Relaxed structures: Na2FeSe2

One point defect at a time was put into Na2FeSe2: Na vacancy; Se vacancy; Fe interstitial. The perfect cell has 30 atoms. Its lattice was held, and the atoms relaxed.

A neutral Na vacancy in Na2FeSe2 (Ibam), 30-atom cell, spin-polarized, not the ground state, relaxed in HSE06:
29
Lattice="3.3731 6.0055 2.8785 3.3731 -6.0055 2.8785 6.7462 0 -11.5141" pbc="T T T"
Fe 6.709 -0.088 -10.052
Se 8.205 1.272 -8.56
Na 9.234 -1.648 -8.418
Fe 6.716 -0.012 -7.147
Na 7.81 -4.316 -5.77
Se 5.261 1.408 -5.768
Na 9.148 1.684 -5.779
Se 8.062 -1.41 -5.716
Se 12.122 1.472 -5.717
Se 8.665 4.614 -5.66
Fe 6.689 0.021 -4.31
Na 9.191 -1.693 -3.043
Na 5.686 -4.255 -2.917
Se 5.218 -1.345 -2.911
Se 8.203 1.365 -2.945
Na 4.371 1.756 -2.884
Na 7.787 4.254 -2.882
Fe 6.731 0.009 -1.436
Se 8.241 -1.354 -0.092
Se 5.264 1.41 -0.052
Se 4.83 -4.649 -0.006
Na 4.411 -1.736 -0.022
Se 1.527 -1.361 0.018
Na 5.655 4.316 -0.029
Na 2.238 1.696 0.06
Fe 6.752 0.014 1.411
Se 5.338 -1.411 2.791
Na 4.406 1.776 2.874
Fe 6.671 -0.07 4.362

A neutral Na vacancy in Na2FeSe2 (Ibam), 30-atom cell, spin-polarized, not the ground state, relaxed in PBEsol:
29
Lattice="3.2663 6.0049 2.869 3.2663 -6.0049 2.869 6.5326 0 -11.4762" pbc="T T T"
Fe 6.519 -0.059 -10.029
Se 7.896 1.279 -8.6
Na 8.839 -1.694 -8.455
Fe 6.487 -0.01 -7.184
Na 7.647 -4.296 -5.763
Se 5.11 1.372 -5.761
Na 8.757 1.644 -5.759
Se 7.768 -1.384 -5.727
Se 11.736 1.373 -5.71
Se 8.44 4.614 -5.738
Fe 6.476 0.024 -4.301
Na 8.807 -1.693 -2.999
Na 5.426 -4.244 -2.879
Se 5.081 -1.318 -2.855
Se 7.925 1.352 -2.897
Na 4.315 1.747 -2.863
Na 7.635 4.267 -2.873
Fe 6.529 0.01 -1.45
Se 4.64 -4.656 0.018
Na 4.353 -1.714 0.018
Se 1.427 -1.347 0.031
Se 7.951 -1.337 -0.047
Se 5.148 1.381 -0.01
Na 2.125 1.741 0.038
Na 5.406 4.302 -0.005
Fe 6.551 0.011 1.396
Se 5.21 -1.348 2.845
Na 4.361 1.737 2.883
Fe 6.524 -0.036 4.343

A neutral Na vacancy in Na2FeSe2 (Ibam), 30-atom cell, spin-polarized, not the ground state, relaxed in r2SCAN:
29
Lattice="3.3213 5.9987 2.8882 3.3213 -5.9987 2.8882 6.6425 0 -11.5529" pbc="T T T"
Fe 6.575 -0.11 -10.232
Se 7.995 1.251 -8.673
Na 9.027 -1.662 -8.496
Fe 6.617 -0.017 -7.103
Na 7.778 -4.28 -5.783
Se 11.887 1.436 -5.793
Na 8.956 1.69 -5.78
Se 8.03 -1.382 -5.71
Se 5.163 1.405 -5.744
Se 8.561 4.623 -5.723
Fe 6.612 0.021 -4.332
Na 9 -1.677 -2.977
Na 5.549 -4.246 -2.893
Se 5.163 -1.337 -2.878
Se 8.1 1.366 -2.901
Na 4.34 1.731 -2.871
Na 7.688 4.246 -2.846
Fe 6.641 0.014 -1.46
Se 4.731 -4.649 0.005
Na 4.401 -1.73 0
Se 1.483 -1.396 -0.028
Se 8.1 -1.36 -0.05
Se 5.196 1.4 -0.029
Na 2.201 1.754 0.007
Na 5.533 4.308 -0.027
Fe 6.65 0.016 1.38
Se 5.26 -1.352 2.831
Na 4.363 1.701 2.868
Fe 6.607 -0.045 4.371

A neutral Se vacancy in Na2FeSe2 (Ibam), 30-atom cell, spin-polarized, not the ground state, relaxed in HSE06:
29
Lattice="3.3731 6.0055 2.8785 3.3731 -6.0055 2.8785 6.7462 0 -11.5141" pbc="T T T"
Fe 6.548 -0.312 -9.946
Na 9.15 -1.782 -8.626
Fe 6.536 -0.2 -7.295
Se 8.207 -1.249 -5.927
Se 5.26 1.361 -5.942
Se 8.385 4.362 -5.859
Na 7.732 -4.21 -5.805
Na 11.025 -1.457 -5.806
Na 9.114 1.608 -5.688
Se 12.113 1.378 -5.642
Fe 6.689 0.038 -4.293
Na 5.64 -4.302 -2.896
Na 8.852 -1.733 -2.893
Se 5.269 -1.359 -2.909
Se 8.186 1.374 -2.903
Na 4.439 1.687 -2.889
Na 7.702 4.248 -2.898
Fe 6.728 0.026 -1.348
Na 2.395 1.725 -0.097
Se 4.834 -4.604 0.002
Na 4.58 -1.682 0.021
Se 8.186 -1.441 -0.003
Na 5.712 4.323 -0.006
Se 5.273 1.43 0.072
Se 1.69 -1.103 0.202
Fe 6.749 -0.04 1.408
Se 5.326 -1.449 2.993
Na 5.06 2.039 2.954
Fe 6.817 -0.04 4.3

A neutral Se vacancy in Na2FeSe2 (Ibam), 30-atom cell, spin-polarized, not the ground state, relaxed in PBEsol:
29
Lattice="3.2663 6.0049 2.869 3.2663 -6.0049 2.869 6.5326 0 -11.4762" pbc="T T T"
Fe 6.4 -0.184 -9.853
Na 8.756 -1.751 -8.59
Fe 6.337 -0.183 -7.422
Se 7.907 -1.222 -5.906
Se 5.195 1.349 -5.93
Na 7.554 -4.201 -5.773
Na 10.767 -1.56 -5.758
Se 8.187 4.389 -5.811
Na 8.742 1.602 -5.706
Se 11.815 1.364 -5.604
Fe 6.492 0.026 -4.349
Na 5.467 -4.298 -2.891
Na 8.544 -1.734 -2.921
Se 5.138 -1.346 -2.892
Se 7.876 1.378 -2.876
Na 4.394 1.721 -2.909
Na 7.554 4.288 -2.884
Fe 6.508 0.026 -1.419
Se 4.69 -4.636 0.009
Na 4.442 -1.707 0.026
Se 7.891 -1.372 0.002
Na 2.177 1.71 -0.004
Na 5.463 4.294 0.032
Se 5.121 1.366 0.066
Se 1.511 -1.201 0.169
Fe 6.549 -0.011 1.47
Se 5.174 -1.381 2.951
Na 4.8 1.933 2.964
Fe 6.596 -0.025 4.344

A neutral Se vacancy in Na2FeSe2 (Ibam), 30-atom cell, spin-polarized, not the ground state, relaxed in r2SCAN:
29
Lattice="3.3213 5.9987 2.8882 3.3213 -5.9987 2.8882 6.6425 0 -11.5529" pbc="T T T"
Fe 6.516 -0.164 -9.881
Na 8.941 -1.77 -8.641
Fe 6.451 -0.164 -7.506
Se 8.06 -1.201 -5.969
Se 5.229 1.339 -5.979
Se 8.311 4.348 -5.865
Na 7.661 -4.154 -5.808
Na 10.92 -1.531 -5.791
Na 8.947 1.592 -5.696
Se 11.977 1.361 -5.634
Fe 6.599 0.036 -4.337
Na 5.581 -4.297 -2.914
Na 8.724 -1.739 -2.946
Se 5.195 -1.358 -2.908
Se 8.039 1.388 -2.885
Na 4.425 1.706 -2.938
Na 7.65 4.295 -2.92
Fe 6.617 0.02 -1.421
Se 4.773 -4.618 0.001
Na 4.479 -1.694 0.026
Se 8.041 -1.396 -0.001
Na 2.265 1.695 -0.046
Na 5.587 4.292 0.026
Se 5.192 1.38 0.069
Se 1.563 -1.188 0.2
Fe 6.651 -0.03 1.471
Se 5.236 -1.415 2.976
Na 4.878 1.944 2.992
Fe 6.706 -0.037 4.341

A neutral Fe interstitial in Na2FeSe2 (Ibam), 30-atom cell, spin-polarized, not the ground state, relaxed in HSE06:
31
Lattice="3.3731 6.0055 2.8785 3.3731 -6.0055 2.8785 6.7462 0 -11.5141" pbc="T T T"
Fe 6.81 0.101 -10.24
Se 8.198 1.433 -8.672
Na 8.762 -1.514 -8.566
Fe 6.733 0.102 -7.053
Se 11.87 1.413 -5.833
Na 8.922 1.904 -5.758
Se 8.683 4.788 -5.815
Na 7.835 -4.26 -5.722
Na 11.094 -1.727 -5.732
Se 8.192 -1.338 -5.723
Se 5.31 1.503 -5.679
Fe 6.791 0.082 -4.183
Na 5.734 -4.239 -2.852
Na 7.917 4.336 -2.882
Na 9.131 -1.603 -2.838
Se 5.34 -1.324 -2.835
Se 8.296 1.443 -2.844
Na 4.58 1.803 -2.797
Fe 6.868 0.027 -1.317
Na 4.568 -1.645 -0.126
Se 1.513 -1.457 -0.028
Na 5.831 4.326 0.003
Se 4.927 -4.631 0.102
Se 8.356 -1.342 0.084
Se 5.463 1.473 0.082
Na 2.755 1.197 0.217
Fe 6.762 -0.07 1.465
Fe 3.84 -3.672 2.043
Se 5.113 -1.567 2.846
Na 4.402 1.71 2.891
Fe 6.737 -0.127 4.301

A neutral Fe interstitial in Na2FeSe2 (Ibam), 30-atom cell, spin-polarized, not the ground state, relaxed in PBEsol:
31
Lattice="3.2663 6.0049 2.869 3.2663 -6.0049 2.869 6.5326 0 -11.4762" pbc="T T T"
Fe 6.655 0.303 -10.395
Se 7.907 1.454 -8.663
Na 8.414 -1.57 -8.615
Fe 6.525 0.138 -7.145
Na 10.832 -1.683 -5.753
Se 11.311 1.333 -5.841
Se 8.454 4.906 -5.832
Na 7.633 -4.203 -5.739
Se 7.896 -1.283 -5.735
Se 5.182 1.508 -5.672
Na 8.488 1.999 -5.732
Fe 6.566 0.088 -4.27
Na 7.71 4.369 -2.868
Na 5.462 -4.246 -2.782
Na 8.788 -1.582 -2.844
Se 5.204 -1.294 -2.817
Se 7.981 1.439 -2.836
Na 4.539 1.833 -2.764
Fe 6.657 0.014 -1.393
Na 4.494 -1.77 -0.03
Se 1.384 -1.463 -0.02
Se 8.033 -1.297 0.117
Na 2.789 1.124 0.118
Na 5.571 4.312 0.054
Se 4.781 -4.64 0.202
Se 5.473 1.429 0.158
Fe 6.564 -0.101 1.688
Fe 3.65 -3.877 2.266
Se 5.014 -1.698 2.844
Na 4.323 1.698 2.866
Fe 6.49 -0.119 4.247

A neutral Fe interstitial in Na2FeSe2 (Ibam), 30-atom cell, spin-polarized, not the ground state, relaxed in r2SCAN:
31
Lattice="3.3213 5.9987 2.8882 3.3213 -5.9987 2.8882 6.6425 0 -11.5529" pbc="T T T"
Fe 6.672 0.205 -10.402
Se 8.037 1.468 -8.794
Na 8.557 -1.57 -8.679
Fe 6.629 0.148 -7.195
Se 11.552 1.422 -5.868
Se 8.565 4.823 -5.883
Na 7.725 -4.219 -5.785
Na 10.965 -1.652 -5.779
Se 8.038 -1.293 -5.794
Na 8.687 1.934 -5.818
Se 5.224 1.504 -5.73
Fe 6.666 0.086 -4.308
Na 8.963 -1.594 -2.899
Se 8.134 1.439 -2.881
Na 7.823 4.359 -2.923
Na 5.574 -4.229 -2.833
Se 5.256 -1.295 -2.839
Na 4.543 1.815 -2.815
Fe 6.763 0.024 -1.425
Na 4.582 -1.808 -0.02
Se 1.49 -1.511 -0.012
Se 8.185 -1.313 0.086
Na 2.861 0.932 0.143
Se 5.516 1.473 0.105
Na 5.685 4.344 0.058
Se 4.844 -4.643 0.217
Fe 6.693 -0.059 1.588
Fe 3.867 -3.792 2.476
Se 5.086 -1.527 2.908
Na 4.332 1.689 2.89
Fe 6.634 -0.033 4.47
